Relaxed structures from a DFT study of Co on Mo's site in MoS2 (R3m)

They can include metastable forms and reference structures, such as a clean host or a free molecule. Learned potentials proposed many of the starting structures, and made any amorphous part.

A periodic cell (CoMo15S32, charge -1), relaxed in r2SCAN+rVV10:
48
Lattice="6.3508 -3.6667 -6.1949 0 7.3333 -6.1949 6.3508 3.6667 6.1949" pbc="T T T"
S 4.765 0.94 -7.767
S 6.358 3.702 -7.751
S 9.556 3.707 -7.707
S 8.002 6.414 -7.689
S 11.342 6.491 -7.439
Mo 4.826 -0.891 -6.227
Mo 3.186 1.845 -6.209
Mo 9.534 1.845 -6.191
Mo 6.36 1.86 -6.22
Mo 4.747 4.596 -6.208
Mo 7.937 4.577 -6.157
Mo 6.351 7.329 -6.189
Mo 11.125 4.517 -6.075
Mo 9.564 7.262 -6.053
S 1.351 6.511 -4.853
S 6.413 -1.839 -4.792
S 4.786 0.928 -4.667
S 7.939 0.927 -4.666
S 4.709 6.426 -4.655
S 9.49 3.61 -4.581
S 3.165 3.682 -4.646
S 6.32 3.669 -4.64
S 7.888 6.394 -4.59
S 10.959 6.268 -4.412
S 0.051 1.991 -1.678
S 4.781 -0.912 -1.575
S 3.218 1.848 -1.604
S 4.782 4.588 -1.551
S 1.617 4.681 -1.603
S 9.505 7.343 -1.573
S 9.586 1.75 -1.501
S 6.399 1.821 -1.55
S 7.955 4.553 -1.542
S 6.316 7.311 -1.524
Co 0.323 0.387 -0.252
Mo 3.169 -0.006 -0.057
Mo 1.617 2.831 -0.085
Mo 4.785 2.744 -0.02
Mo 7.984 2.72 0.018
Mo 6.366 5.473 0.018
Mo 7.9 8.195 -0.011
S 3.163 1.833 1.498
S 6.36 1.828 1.554
S 9.605 1.828 1.584
S 4.768 4.554 1.558
S 7.976 4.559 1.559
S 6.389 7.286 1.598
S 7.901 2.781 4.614

A periodic cell (CoMo15S32, charge -1, atomic moments summing to 1.9 μB), relaxed in r2SCAN+rVV10:
48
Lattice="6.3508 -3.6667 -6.1949 0 7.3333 -6.1949 6.3508 3.6667 6.1949" pbc="T T T"
S 4.772 0.933 -7.766
S 6.354 -1.857 -7.679
S 6.354 3.672 -7.744
Co 6.356 -3.541 -6.205
Mo 3.199 1.847 -6.199
Mo 6.354 1.834 -6.199
Mo 9.51 1.848 -6.198
Mo 4.756 4.585 -6.197
Mo 7.952 4.584 -6.197
Mo 6.354 7.314 -6.199
S 1.475 6.458 -4.763
S 11.228 6.452 -4.756
S 6.354 -1.854 -4.718
S 4.773 0.931 -4.631
S 7.936 0.931 -4.632
S 3.189 3.665 -4.624
S 6.354 3.672 -4.649
S 9.52 3.665 -4.623
S 4.762 6.41 -4.633
S 7.947 6.409 -4.634
S 4.763 -0.925 -1.568
S 7.946 -0.925 -1.566
S 3.18 1.833 -1.561
S 6.355 1.825 -1.552
S 9.53 1.833 -1.56
S 1.587 4.601 -1.572
S 4.757 4.581 -1.55
S 7.951 4.58 -1.551
S 3.17 7.332 -1.575
S 6.355 7.305 -1.559
S 9.539 7.332 -1.576
S 4.887 10.125 -1.428
S 7.823 10.126 -1.43
Mo 3.216 0.011 -0.003
Mo 9.494 0.012 -0.003
Mo 4.764 2.746 -0.005
Mo 7.945 2.745 -0.005
Mo 1.623 2.797 -0.006
Mo 11.084 2.796 -0.004
Mo 6.354 5.487 -0.001
Mo 4.76 8.167 0.001
Mo 7.949 8.167 0
S 6.355 1.826 1.543
S 4.755 4.579 1.546
S 7.954 4.578 1.546
S 3.181 1.834 1.553
S 9.528 1.834 1.555
S 6.355 7.303 1.56

A periodic cell (CoMo15S32, charge -1, atomic moments summing to 3.7 μB), relaxed in r2SCAN+rVV10:
48
Lattice="6.3508 -3.6667 -6.1949 0 7.3333 -6.1949 6.3508 3.6667 6.1949" pbc="T T T"
S 6.344 3.665 -7.752
S 9.51 3.66 -7.76
S 11.131 6.422 -7.702
Mo 4.755 -0.891 -6.197
Mo 3.187 1.843 -6.2
Mo 6.35 1.834 -6.199
Mo 9.517 1.837 -6.198
Mo 4.761 4.586 -6.199
Mo 7.93 4.579 -6.199
Mo 11.09 4.557 -6.198
Mo 6.35 7.325 -6.198
Mo 9.492 7.324 -6.196
S 6.367 -1.867 -4.698
S 11.127 6.418 -4.686
S 1.533 6.461 -4.714
S 4.77 0.923 -4.636
S 7.937 0.928 -4.633
S 3.18 3.673 -4.636
S 6.345 3.666 -4.644
S 9.51 3.66 -4.636
S 4.769 6.413 -4.633
S 7.927 6.405 -4.635
S 4.77 -0.92 -1.568
S 7.929 -0.927 -1.565
S 3.19 1.843 -1.558
S 6.361 1.832 -1.556
S 9.54 1.825 -1.553
S 1.587 4.594 -1.566
S 4.767 4.588 -1.555
S 7.946 4.585 -1.554
S 11.121 4.589 -1.565
S 6.347 7.34 -1.555
S 9.529 7.341 -1.566
S 1.532 -0.871 -1.482
S 0.014 1.801 -1.502
Co 0.125 0.038 -0.002
Mo 3.221 0.016 -0.003
Mo 7.948 2.748 -0.003
Mo 1.62 2.781 -0.002
Mo 4.775 2.755 -0.003
Mo 6.354 5.504 -0.003
Mo 7.949 8.226 -0.001
S 6.361 1.833 1.549
S 7.947 4.587 1.547
S 3.192 1.843 1.554
S 9.537 1.827 1.551
S 4.767 4.588 1.551
S 6.346 7.339 1.551

A periodic cell (CoMo15S32, charge +1), relaxed in r2SCAN+rVV10:
48
Lattice="6.3508 -3.6667 -6.1949 0 7.3333 -6.1949 6.3508 3.6667 6.1949" pbc="T T T"
S 4.761 0.949 -7.756
S 7.942 0.948 -7.756
S 6.351 -1.796 -7.726
S 6.351 3.688 -7.743
Co 6.352 -3.428 -6.2
Mo 4.773 -0.878 -6.205
Mo 7.933 -0.879 -6.206
Mo 3.171 1.841 -6.197
Mo 6.353 1.853 -6.197
Mo 4.741 4.587 -6.196
Mo 7.964 4.587 -6.197
Mo 3.164 7.315 -6.198
Mo 6.353 7.327 -6.198
Mo 9.54 7.315 -6.199
S 1.418 6.466 -4.763
S 11.286 6.466 -4.763
S 6.353 -1.792 -4.685
S 4.762 0.94 -4.642
S 7.943 0.94 -4.644
S 3.161 3.669 -4.626
S 6.353 3.687 -4.646
S 9.544 3.669 -4.628
S 4.742 6.412 -4.639
S 7.963 6.411 -4.64
S 4.742 -0.923 -1.561
S 7.96 -0.922 -1.562
S 3.156 1.814 -1.562
S 6.352 1.822 -1.559
S 9.548 1.815 -1.562
S 4.756 4.557 -1.558
S 7.948 4.557 -1.557
S 3.19 7.335 -1.573
S 6.352 7.262 -1.576
S 9.513 7.335 -1.572
S 4.933 10.13 -1.435
S 7.771 10.129 -1.435
Mo 4.752 2.726 -0.006
Mo 7.953 2.726 -0.006
Mo 3.184 5.508 -0.003
Mo 6.353 5.456 -0.001
Mo 4.809 8.16 -0.004
Mo 7.895 8.159 -0.002
S 6.352 1.822 1.548
S 3.157 1.819 1.551
S 9.548 1.819 1.551
S 4.754 4.552 1.552
S 7.95 4.551 1.553
S 6.351 7.261 1.573

A periodic cell (CoMo15S32, charge +1, atomic moments summing to 1.8 μB), relaxed in r2SCAN+rVV10:
48
Lattice="6.3508 -3.6667 -6.1949 0 7.3333 -6.1949 6.3508 3.6667 6.1949" pbc="T T T"
S 6.354 -1.866 -7.701
S 6.354 3.664 -7.743
Co 6.354 -3.559 -6.198
Mo 6.354 1.828 -6.194
Mo 4.762 4.585 -6.194
Mo 7.947 4.585 -6.195
Mo 3.212 7.327 -6.197
Mo 9.496 7.328 -6.198
S 6.354 -1.866 -4.695
S 1.488 6.484 -4.747
S 11.221 6.485 -4.747
S 4.763 0.916 -4.64
S 7.946 0.916 -4.64
S 3.175 3.672 -4.636
S 6.355 3.665 -4.642
S 9.534 3.672 -4.637
S 4.773 6.409 -4.628
S 7.937 6.408 -4.629
S 4.773 -0.927 -1.57
S 7.936 -0.927 -1.57
S 3.183 1.83 -1.56
S 6.354 1.83 -1.565
S 9.526 1.83 -1.561
S 1.593 4.585 -1.557
S 4.766 4.575 -1.562
S 7.943 4.575 -1.561
S 11.116 4.586 -1.557
S 3.179 7.337 -1.562
S 6.354 7.316 -1.568
S 9.53 7.337 -1.562
S 1.489 -0.851 -1.451
Mo 6.354 -0.002 -0.003
Mo 4.772 2.744 -0.005
Mo 7.937 2.744 -0.005
Mo 1.612 2.764 -0.003
Mo 11.096 2.765 -0.003
Mo 3.185 5.502 -0.003
Mo 6.354 5.491 -0.006
Mo 9.524 5.502 -0.003
Mo 4.777 8.213 -0.004
Mo 7.932 8.213 -0.003
S 3.186 1.833 1.556
S 6.355 1.831 1.555
S 9.522 1.832 1.556
S 4.768 4.575 1.552
S 7.941 4.575 1.552
S 6.354 7.313 1.561
S 4.869 2.817 4.744

A periodic cell (CoMo15S32, charge +3), relaxed in r2SCAN+rVV10:
48
Lattice="6.3508 -3.6667 -6.1949 0 7.3333 -6.1949 6.3508 3.6667 6.1949" pbc="T T T"
S 6.35 3.664 -7.744
Mo 6.352 1.829 -6.192
Mo 1.585 4.587 -6.195
Mo 4.761 4.586 -6.193
Mo 7.942 4.585 -6.196
S 6.352 -1.912 -4.719
S 1.526 6.471 -4.717
S 11.177 6.468 -4.717
S 4.76 0.911 -4.642
S 7.945 0.911 -4.643
S 3.17 3.672 -4.642
S 6.353 3.667 -4.639
S 9.534 3.672 -4.646
S 4.775 6.418 -4.633
S 7.931 6.417 -4.635
S 4.775 -0.923 -1.569
S 7.928 -0.922 -1.57
S 3.181 1.835 -1.572
S 6.353 1.843 -1.574
S 9.523 1.836 -1.571
S 1.591 4.582 -1.554
S 4.768 4.582 -1.567
S 7.938 4.582 -1.566
S 11.112 4.583 -1.553
S 3.181 7.337 -1.554
S 6.354 7.335 -1.567
S 9.523 7.337 -1.551
S 1.528 -0.867 -1.483
S 11.179 -0.866 -1.485
Co 0.002 0.009 -0.008
Mo 3.206 0.005 -0.006
Mo 6.352 0.022 -0.005
Mo 9.498 0.004 -0.008
Mo 4.766 2.747 -0.008
Mo 7.939 2.747 -0.007
Mo 1.603 2.75 -0.005
Mo 11.101 2.751 -0.004
Mo 3.191 5.495 -0.003
Mo 6.352 5.503 -0.01
Mo 9.513 5.496 0
Mo 4.769 8.254 -0.005
S 3.185 1.839 1.56
S 6.352 1.844 1.558
S 9.52 1.837 1.561
S 4.772 4.582 1.553
S 7.931 4.581 1.554
S 6.35 7.33 1.558
S 6.352 5.421 4.709

A periodic cell (CoMo15S32, charge -3), relaxed in r2SCAN+rVV10:
48
Lattice="6.3508 -3.6667 -6.1949 0 7.3333 -6.1949 6.3508 3.6667 6.1949" pbc="T T T"
S 7.931 0.976 -7.783
S 4.805 6.386 -7.782
S 6.358 3.671 -7.738
S 9.54 3.71 -7.687
S 7.985 6.409 -7.684
S 11.385 6.573 -7.362
Mo 7.906 -0.866 -6.263
Mo 3.202 7.276 -6.262
Mo 3.193 1.842 -6.202
Mo 6.333 1.825 -6.206
Mo 9.491 1.836 -6.178
Mo 4.749 4.573 -6.204
Mo 6.332 7.303 -6.18
Mo 7.923 4.573 -6.145
Mo 11.1 4.55 -6.062
Mo 9.493 7.341 -6.06
S 6.309 -1.959 -4.841
S 1.44 6.446 -4.845
S 4.759 0.916 -4.631
S 7.901 0.887 -4.649
S 6.313 3.645 -4.635
S 9.475 3.619 -4.575
S 3.173 3.662 -4.633
S 4.72 6.396 -4.642
S 7.877 6.396 -4.576
S 10.959 6.325 -4.411
S 3.17 1.831 -1.588
S 12.678 1.912 -1.62
S 11.094 4.592 -1.583
S 9.524 7.312 -1.58
S 7.986 10.026 -1.62
S 6.342 1.813 -1.539
S 9.491 1.774 -1.509
S 4.738 4.586 -1.537
S 7.918 4.572 -1.528
S 6.279 7.336 -1.512
Co 0.517 0.299 -0.25
Mo 4.738 2.735 -0.011
Mo 7.916 2.731 0.024
Mo 11.029 2.799 -0.016
Mo 6.322 5.488 0.024
Mo 7.938 8.153 -0.019
S 3.122 1.802 1.498
S 6.304 1.819 1.561
S 9.51 1.862 1.596
S 4.728 4.552 1.564
S 7.937 4.581 1.557
S 6.368 7.307 1.592

A periodic cell (CoMo15S32, charge -3, atomic moments summing to 1.9 μB), relaxed in r2SCAN+rVV10:
48
Lattice="6.3508 -3.6667 -6.1949 0 7.3333 -6.1949 6.3508 3.6667 6.1949" pbc="T T T"
S 7.933 0.981 -7.79
S 4.779 6.4 -7.77
S 6.338 3.671 -7.745
S 9.515 3.689 -7.708
S 7.95 6.39 -7.705
S 11.283 6.491 -7.419
Mo 4.765 -0.87 -6.211
Mo 3.181 1.839 -6.199
Mo 6.334 1.833 -6.206
Mo 9.487 1.833 -6.184
Mo 4.738 4.572 -6.202
Mo 7.906 4.561 -6.155
Mo 6.331 7.304 -6.181
Mo 11.062 4.525 -6.083
Mo 9.481 7.259 -6.077
S 6.36 -1.887 -4.785
S 1.411 6.465 -4.827
S 4.761 0.92 -4.635
S 7.91 0.904 -4.642
S 6.303 3.648 -4.633
S 9.456 3.603 -4.58
S 3.163 3.666 -4.63
S 4.711 6.406 -4.646
S 7.856 6.377 -4.577
S 10.926 6.281 -4.424
S 3.194 1.842 -1.585
S 0.008 1.94 -1.638
S 11.097 4.597 -1.574
S 9.511 7.32 -1.576
S 6.369 1.814 -1.536
S 9.542 1.752 -1.496
S 4.753 4.589 -1.539
S 7.929 4.561 -1.531
S 6.287 7.336 -1.51
Co 0.448 0.353 -0.216
Mo 3.192 -0.019 -0.051
Mo 1.599 2.82 -0.063
Mo 4.76 2.739 -0.008
Mo 7.948 2.723 0.025
Mo 6.338 5.487 0.023
Mo 7.936 8.177 -0.013
S 3.152 1.823 1.514
S 6.334 1.819 1.559
S 9.565 1.82 1.577
S 4.741 4.56 1.561
S 7.946 4.569 1.562
S 6.362 7.317 1.582
S 7.941 2.729 4.603

A periodic cell (CoMo15S32, charge -3, atomic moments summing to 3.6 μB), relaxed in r2SCAN+rVV10:
48
Lattice="6.3508 -3.6667 -6.1949 0 7.3333 -6.1949 6.3508 3.6667 6.1949" pbc="T T T"
S 6.353 -1.77 -7.754
S 4.77 0.937 -7.763
S 3.197 3.66 -7.771
S 6.354 3.676 -7.757
Co 6.36 -3.485 -6.196
Mo 4.764 -0.874 -6.197
Mo 7.944 -0.874 -6.197
Mo 3.203 1.848 -6.201
Mo 6.355 1.844 -6.203
Mo 9.507 1.848 -6.201
Mo 4.767 4.579 -6.201
Mo 7.943 4.58 -6.2
Mo 3.192 7.323 -6.194
Mo 6.355 7.315 -6.197
Mo 9.517 7.324 -6.194
S 1.554 6.399 -4.687
S 11.159 6.403 -4.689
S 6.353 -1.767 -4.638
S 4.772 0.939 -4.638
S 7.937 0.94 -4.637
S 3.198 3.658 -4.629
S 6.355 3.674 -4.646
S 9.511 3.659 -4.629
S 4.764 6.409 -4.639
S 7.946 6.409 -4.639
S 4.761 -0.919 -1.558
S 7.947 -0.919 -1.558
S 1.586 4.604 -1.568
S 3.16 7.328 -1.576
S 3.161 1.823 -1.546
S 6.353 1.825 -1.547
S 9.544 1.823 -1.547
S 4.758 4.578 -1.55
S 7.949 4.578 -1.55
S 6.353 7.323 -1.55
S 4.809 10.074 -1.507
S 7.901 10.071 -1.506
Mo 4.758 2.741 -0.001
Mo 7.951 2.741 -0.001
Mo 6.354 5.49 -0.001
Mo 4.739 8.182 -0.004
Mo 7.971 8.181 -0.004
S 3.163 1.824 1.548
S 6.354 1.824 1.546
S 9.544 1.824 1.547
S 4.756 4.577 1.549
S 7.952 4.577 1.548
S 6.354 7.325 1.541

A periodic cell (CoMo15S32, charge -2, atomic moments summing to 0.9 μB), relaxed in r2SCAN+rVV10:
48
Lattice="6.3508 -3.6667 -6.1949 0 7.3333 -6.1949 6.3508 3.6667 6.1949" pbc="T T T"
S 6.368 3.693 -7.748
S 9.558 3.715 -7.701
S 7.999 6.416 -7.692
S 11.372 6.541 -7.408
Mo 4.766 -0.87 -6.223
Mo 3.195 1.848 -6.209
Mo 6.356 1.848 -6.217
Mo 9.523 1.847 -6.19
Mo 4.758 4.589 -6.208
Mo 7.94 4.581 -6.155
Mo 6.351 7.324 -6.186
Mo 11.125 4.539 -6.074
Mo 9.532 7.303 -6.062
S 1.405 6.483 -4.852
S 6.373 -1.884 -4.811
S 4.782 0.93 -4.654
S 7.931 0.913 -4.663
S 4.724 6.416 -4.65
S 9.494 3.622 -4.584
S 3.18 3.676 -4.641
S 6.328 3.662 -4.641
S 7.892 6.399 -4.584
S 10.972 6.302 -4.415
S 0.028 1.957 -1.657
S 4.803 -0.924 -1.582
S 3.206 1.844 -1.599
S 11.115 4.608 -1.581
S 1.609 4.667 -1.599
S 9.525 7.333 -1.58
S 6.38 1.822 -1.547
S 9.551 1.771 -1.508
S 4.77 4.593 -1.548
S 7.944 4.567 -1.54
S 6.308 7.33 -1.522
Co 0.429 0.343 -0.26
Mo 3.196 -0.025 -0.064
Mo 1.6 2.82 -0.081
Mo 4.772 2.745 -0.018
Mo 7.959 2.732 0.017
Mo 6.354 5.487 0.017
Mo 7.932 8.178 -0.018
S 3.154 1.823 1.495
S 6.343 1.83 1.555
S 9.572 1.853 1.583
S 4.758 4.561 1.557
S 7.964 4.575 1.554
S 6.388 7.303 1.59
S 7.957 2.741 4.593

A periodic cell (CoMo15S32, charge -2, atomic moments summing to 2.8 μB), relaxed in r2SCAN+rVV10:
48
Lattice="6.3508 -3.6667 -6.1949 0 7.3333 -6.1949 6.3508 3.6667 6.1949" pbc="T T T"
S 6.363 3.67 -7.755
S 9.529 3.692 -7.71
S 7.967 6.405 -7.71
S 11.242 6.489 -7.482
Mo 4.77 -0.881 -6.213
Mo 3.201 1.848 -6.206
Mo 6.355 1.835 -6.212
Mo 9.516 1.834 -6.189
Mo 1.628 4.576 -6.213
Mo 4.771 4.582 -6.209
Mo 7.92 4.57 -6.161
Mo 6.354 7.323 -6.189
Mo 11.057 4.569 -6.087
Mo 9.486 7.305 -6.09
S 6.375 -1.941 -4.808
S 1.493 6.495 -4.81
S 7.931 0.896 -4.653
S 4.748 6.419 -4.652
S 4.784 0.92 -4.645
S 9.467 3.612 -4.588
S 3.192 3.681 -4.644
S 6.327 3.651 -4.636
S 7.879 6.394 -4.586
S 10.915 6.296 -4.424
S 1.651 -0.914 -1.612
S 4.816 -0.923 -1.585
S 0.03 1.894 -1.621
S 3.23 1.864 -1.597
S 1.603 4.631 -1.594
S 11.121 4.593 -1.582
S 9.54 7.333 -1.578
S 6.392 1.834 -1.547
S 9.546 1.779 -1.512
S 4.786 4.615 -1.549
S 7.946 4.59 -1.54
S 6.308 7.386 -1.507
Co 0.381 0.227 -0.229
Mo 3.239 0.013 -0.061
Mo 1.627 2.795 -0.065
Mo 4.791 2.766 -0.016
Mo 7.963 2.752 0.017
Mo 6.364 5.523 0.018
S 3.189 1.842 1.507
S 6.359 1.841 1.553
S 9.567 1.848 1.58
S 4.774 4.588 1.556
S 7.965 4.6 1.557
S 6.383 7.369 1.575

A periodic cell (CoMo15S32, charge -2, atomic moments summing to 4.5 μB), relaxed in r2SCAN+rVV10:
48
Lattice="6.3508 -3.6667 -6.1949 0 7.3333 -6.1949 6.3508 3.6667 6.1949" pbc="T T T"
S 4.782 0.935 -7.759
S 3.201 3.671 -7.759
S 6.366 3.676 -7.757
S 6.363 -1.815 -7.726
S 1.604 6.421 -7.723
S 11.131 6.426 -7.718
Mo 4.769 -0.879 -6.194
Mo 3.204 1.848 -6.198
Mo 6.365 1.848 -6.2
Mo 9.526 1.849 -6.198
Mo 1.626 4.569 -6.196
Mo 4.785 4.588 -6.199
Mo 7.947 4.588 -6.198
Mo 11.105 4.571 -6.194
Mo 6.365 7.329 -6.195
S 6.363 -1.811 -4.662
S 1.607 6.418 -4.663
S 11.135 6.427 -4.669
S 4.783 0.939 -4.635
S 7.947 0.938 -4.636
S 3.204 3.67 -4.637
S 6.365 3.676 -4.642
S 9.528 3.671 -4.635
S 4.785 6.415 -4.635
S 7.944 6.415 -4.633
S 4.786 -0.915 -1.562
S 7.947 -0.915 -1.56
S 1.597 4.602 -1.565
S 4.775 4.593 -1.551
S 7.954 4.592 -1.551
S 3.179 7.34 -1.562
S 3.18 1.836 -1.548
S 6.365 1.837 -1.55
S 9.548 1.836 -1.546
S 6.364 7.352 -1.548
Co 0.027 0.021 -0.003
Mo 3.222 0 0.001
Mo 9.509 0.002 0.003
Mo 1.608 2.787 0
Mo 4.774 2.756 0
Mo 7.955 2.757 0.001
Mo 6.364 5.511 0.001
S 3.181 1.837 1.549
S 6.365 7.352 1.549
S 6.364 1.837 1.551
S 9.547 1.838 1.552
S 4.773 4.593 1.552
S 7.956 4.594 1.552

A periodic cell (CoMo15S32, atomic moments summing to 0.9 μB), relaxed in r2SCAN+rVV10:
48
Lattice="6.3508 -3.6667 -6.1949 0 7.3333 -6.1949 6.3508 3.6667 6.1949" pbc="T T T"
S 4.763 0.937 -7.758
S 7.94 0.935 -7.753
S 4.756 6.402 -7.761
S 6.344 -1.806 -7.722
S 6.356 3.676 -7.74
Co 6.425 -3.438 -6.199
Mo 7.939 -0.887 -6.2
Mo 3.181 1.84 -6.197
Mo 6.35 1.841 -6.195
Mo 9.527 1.844 -6.197
Mo 4.75 4.583 -6.195
Mo 7.96 4.588 -6.196
Mo 3.187 7.31 -6.197
Mo 6.349 7.319 -6.198
S 1.453 6.455 -4.767
S 11.305 6.5 -4.791
S 6.345 -1.803 -4.679
S 4.763 0.932 -4.636
S 7.941 0.931 -4.641
S 3.174 3.661 -4.625
S 6.356 3.676 -4.647
S 9.541 3.672 -4.628
S 4.755 6.404 -4.632
S 7.953 6.41 -4.634
S 7.953 -0.925 -1.565
S 3.16 1.815 -1.558
S 6.344 1.82 -1.556
S 9.527 1.828 -1.561
S 4.753 4.563 -1.556
S 7.945 4.564 -1.555
S 3.188 7.338 -1.57
S 6.352 7.276 -1.572
S 9.528 7.326 -1.574
S 7.806 10.12 -1.433
S 4.952 10.164 -1.404
Mo 9.511 0.005 -0.002
Mo 4.753 2.733 -0.005
Mo 7.937 2.735 -0.004
Mo 11.086 2.79 -0.006
Mo 6.348 5.468 -0.002
Mo 4.801 8.171 -0.002
Mo 7.919 8.152 -0.003
S 6.344 1.821 1.547
S 3.162 1.818 1.551
S 9.526 1.832 1.555
S 4.752 4.561 1.551
S 7.946 4.562 1.551
S 6.353 7.276 1.568

A periodic cell (CoMo15S32, atomic moments summing to 2.7 μB), relaxed in r2SCAN+rVV10:
48
Lattice="6.3508 -3.6667 -6.1949 0 7.3333 -6.1949 6.3508 3.6667 6.1949" pbc="T T T"
S 4.771 0.926 -7.762
S 3.187 3.67 -7.762
S 6.369 3.675 -7.749
Mo 3.188 1.842 -6.202
Mo 6.358 1.839 -6.202
Mo 4.773 4.589 -6.202
Mo 7.951 4.591 -6.186
Mo 11.122 4.572 -6.158
Mo 9.513 7.349 -6.156
S 6.361 -1.885 -4.726
S 1.545 6.455 -4.725
S 4.776 0.929 -4.639
S 7.942 0.919 -4.647
S 3.191 3.673 -4.641
S 6.356 3.669 -4.644
S 9.523 3.664 -4.62
S 4.766 6.416 -4.641
S 7.931 6.417 -4.621
S 11.132 6.429 -4.628
S 4.793 -0.922 -1.575
S 3.187 1.842 -1.575
S 6.363 1.837 -1.559
S 1.601 4.611 -1.569
S 4.771 4.593 -1.556
S 7.943 4.587 -1.552
S 1.581 -0.899 -1.527
S 7.967 -0.911 -1.546
S 0.013 1.817 -1.52
S 9.532 1.829 -1.544
S 6.345 7.341 -1.545
S 3.195 7.354 -1.544
S 11.252 -0.833 -1.41
Co 0.234 0.122 -0.071
Mo 3.211 -0.01 -0.028
Mo 6.356 0.004 -0.003
Mo 1.599 2.779 -0.025
Mo 4.77 2.754 -0.011
Mo 7.944 2.753 0.004
Mo 11.094 2.78 -0.001
Mo 3.184 5.51 0.001
Mo 6.356 5.505 0.004
Mo 7.952 8.221 -0.002
S 3.176 1.831 1.531
S 6.348 1.838 1.552
S 9.53 1.853 1.573
S 4.768 4.58 1.554
S 7.95 4.591 1.554
S 6.367 7.33 1.57

A periodic cell (CoMo15S32, charge +2, atomic moments summing to 0.9 μB), relaxed in r2SCAN+rVV10:
48
Lattice="6.3508 -3.6667 -6.1949 0 7.3333 -6.1949 6.3508 3.6667 6.1949" pbc="T T T"
S 4.762 0.932 -7.75
S 6.352 -1.846 -7.705
S 6.352 3.675 -7.743
Co 6.352 -3.521 -6.2
Mo 4.762 -0.897 -6.201
Mo 7.943 -0.898 -6.201
Mo 6.352 1.842 -6.193
Mo 4.751 4.588 -6.195
Mo 7.953 4.588 -6.196
S 6.353 -1.845 -4.698
S 1.468 6.468 -4.744
S 11.236 6.468 -4.744
S 4.76 0.927 -4.642
S 7.945 0.927 -4.642
S 3.17 3.668 -4.634
S 6.352 3.678 -4.642
S 9.535 3.669 -4.635
S 4.756 6.416 -4.637
S 7.949 6.415 -4.638
S 4.757 -0.922 -1.564
S 7.946 -0.922 -1.565
S 3.17 1.824 -1.567
S 6.352 1.83 -1.565
S 9.535 1.825 -1.567
S 1.592 4.598 -1.556
S 4.762 4.566 -1.564
S 7.942 4.566 -1.564
S 3.181 7.333 -1.564
S 6.352 7.296 -1.569
S 9.524 7.333 -1.563
S 4.885 10.131 -1.457
S 7.821 10.13 -1.457
Mo 3.183 -0.003 -0.005
Mo 6.352 0.006 -0.004
Mo 9.521 -0.003 -0.006
Mo 4.758 2.737 -0.007
Mo 7.946 2.737 -0.007
Mo 3.189 5.5 -0.003
Mo 6.352 5.475 -0.007
Mo 9.515 5.499 -0.002
Mo 4.779 8.199 -0.004
Mo 7.926 8.199 -0.003
S 3.172 1.828 1.556
S 6.353 1.832 1.551
S 9.532 1.828 1.556
S 4.765 4.565 1.553
S 7.94 4.565 1.553
S 6.352 7.294 1.562

A periodic cell (CoMo15S32, atomic moments summing to 2.8 μB), relaxed in r2SCAN+rVV10:
48
Lattice="6.3508 -3.6667 -6.1949 0 7.3333 -6.1949 6.3508 3.6667 6.1949" pbc="T T T"
S 7.923 0.934 -7.759
S 9.507 3.679 -7.757
S 6.341 -1.897 -7.664
S 6.34 3.674 -7.74
Co 6.346 -3.66 -6.195
Mo 6.34 1.838 -6.192
Mo 9.508 1.85 -6.195
Mo 3.171 1.851 -6.196
Mo 4.75 4.597 -6.194
Mo 7.929 4.596 -6.192
Mo 11.094 4.559 -6.196
S 6.337 -1.914 -4.744
S 1.505 6.481 -4.739
S 11.173 6.471 -4.735
S 4.754 0.93 -4.629
S 7.926 0.93 -4.63
S 3.169 3.682 -4.632
S 6.339 3.677 -4.64
S 9.509 3.679 -4.631
S 4.758 6.425 -4.63
S 7.92 6.423 -4.628
S 4.762 -0.914 -1.568
S 7.918 -0.915 -1.566
S 6.339 1.845 -1.557
S 9.507 1.849 -1.56
S 3.171 1.853 -1.56
S 4.752 4.599 -1.554
S 7.93 4.6 -1.554
S 11.107 4.599 -1.563
S 6.341 7.343 -1.557
S 9.526 7.345 -1.565
S 1.513 -0.861 -1.467
S 11.171 -0.862 -1.461
Mo 3.211 0.025 -0.004
Mo 6.34 0.006 -0.001
Mo 9.466 0.024 -0.003
Mo 1.608 2.787 -0.003
Mo 4.756 2.764 -0.003
Mo 7.923 2.763 -0.002
Mo 11.069 2.788 -0.002
Mo 6.34 5.513 -0.001
Mo 7.938 8.23 -0.002
S 6.34 1.845 1.552
S 9.504 1.849 1.559
S 3.173 1.85 1.558
S 4.75 4.597 1.551
S 7.93 4.598 1.552
S 6.339 7.34 1.559
